MgTi2Ga2 (P4/mbm)

The starting structure is a calculated one from the Alexandria database (agm002161429).

Method
Structure relaxed by r2SCAN in the program VASP. Also run on that structure: EV93 (VASP). Relaxed separately: PBEsol (VASP) and the machine-learned potential PET-MAD-S 1.6.

Computing times, on virtual CPUs of a shared Intel Xeon server
Method | k-points | One run
r2SCAN (VASP) | 5×5×10 | 3.1 min on 2 CPUs
PBEsol (VASP) | 5×5×10 | 2.4 min on 1 CPU
EV93 (VASP) | 5×5×10 | 2 min on 1 CPU
PET-MAD-S 1.6 | n/a | under 1 s on 1 CPU
One run is the wall time to compute the 10-atom cell from scratch, at fixed geometry with those k-points, plus any analysis of its bands, orbitals and charges, which differs between methods.

EV93 is Engel and Vosko's GGA, whose exchange was fitted to atoms' potentials and not to energies. The density of states is a broadened average over interpolated bands, and can be 20% or more from the value at the Fermi level itself.

Properties
Formation energy (eV/atom): r2SCAN gives −0.375, PBEsol gives −0.350, PET-MAD-S 1.6 gives −0.353
Volume per atom (Å³): r2SCAN gives 16.83, PBEsol gives 16.54, PET-MAD-S 1.6 gives 16.86
Bulk modulus (GPa): PBEsol gives 105, PET-MAD-S 1.6 gives 94
Density of states at E_F (states/eV per atom): r2SCAN gives 0.57, PBEsol gives 0.66, EV93 gives 0.64
Shear modulus (GPa): PBEsol gives 74, PET-MAD-S 1.6 gives 53
Debye temperature from elasticity (K): PBEsol gives 488, PET-MAD-S 1.6 gives 415
Highest phonon at Γ (cm⁻¹): PBEsol gives 303, PET-MAD-S 1.6 gives 295

It has no band gap in r2SCAN, and the states at the Fermi level are mainly Ti d.

Stability
At 0 K, PBEsol finds no imaginary vibration at the zone centre, though PET-MAD-S 1.6 finds a vibration that is very soft or unstable.

Structure
The crystal is tetragonal (P4/mbm). Its primitive cell in extended XYZ format, in Å:
10
Lattice="6.9517 0 0 0 6.9517 0 0 0 3.4829" pbc="T T T"
Mg 0 0 0
Mg 3.476 3.476 0
Ti 1.223 4.698 1.741
Ti 5.729 2.253 1.741
Ti 2.253 1.223 1.741
Ti 4.698 5.729 1.741
Ga 2.611 6.087 0
Ga 4.34 0.864 0
Ga 0.864 2.611 0
Ga 6.087 4.34 0